Computed properties of Ge3SO6 (P21/m)

This crystal was derived from Pb3SO6 (P21/m) by replacing Pb by Ge.

VASP relaxed the cell in rev-vdW-DF2, with PBE PAW potentials (O, S, Ge_d), a 520 eV cutoff, Gaussian smearing of 0.02 eV. That geometry also served for the hybrid HSE06@PBE (GPAW) and mBJ (VASP).

Computing times, on virtual CPUs of a shared server
Method | k-points | One run
rev-vdW-DF2 (VASP) | 4×4×3 | not given
mBJ (VASP) | 4×4×3 | not given
HSE06@PBE (GPAW) | 2×2×2 | 4.9 min on 4 CPUs
One run is the wall time to compute the 20-atom cell from scratch, at fixed geometry with those k-points, plus any analysis of its bands, orbitals and charges, which differs between methods.

A machine-learned potential finds that this structure, once disturbed, distorts and gains at least 32 meV per atom. The formation energy's elemental references include the S8 molecule. In rev-vdW-DF2, the conduction edge lies off the points of symmetry and was only roughly located, which at times puts the electron mass 10% or more off. In rev-vdW-DF2, the valence edge lies off the points of symmetry and was only roughly located, which at times puts the hole mass 10% or more off.

The crystal is monoclinic, P21/m (No. 11), with a = 6.675 Å, b = 5.478 Å, c = 8.009 Å, β = 106.9°. Its sites are O 4f (0.196, 0.021, 0.651), 2e (0.109, 1/4, 0.260), 2e (0.093, 1/4, 0.953), 4f (0.373, 0.028, 0.164); S 2e (0.241, 1/4, 0.133); Ge 2e (0.752, 1/4, 0.175), 2e (0.391, 1/4, 0.602), 2e (0.029, 3/4, 0.332). S has 4 O at 1.48 to 1.53 Å.

Property | Method and value
Band gap (eV) | rev-vdW-DF2 gives 3.00, HSE06@PBE gives 4.22, mBJ gives 4.06
Formation energy (eV/atom) | rev-vdW-DF2 gives −1.335
Volume per atom (Å³) | rev-vdW-DF2 gives 14.01
Harmonic-mean electron mass (m_e) | rev-vdW-DF2 gives 0.925, mBJ gives 1.579
Harmonic-mean hole mass (m_e) | rev-vdW-DF2 gives 2.12

In rev-vdW-DF2 the gap is indirect; the valence edge is mainly O p and Ge s; the conduction edge is mainly Ge p. Local-orbital LDA in the program CP2K disagrees on the volume per atom, giving 12.55 Å³.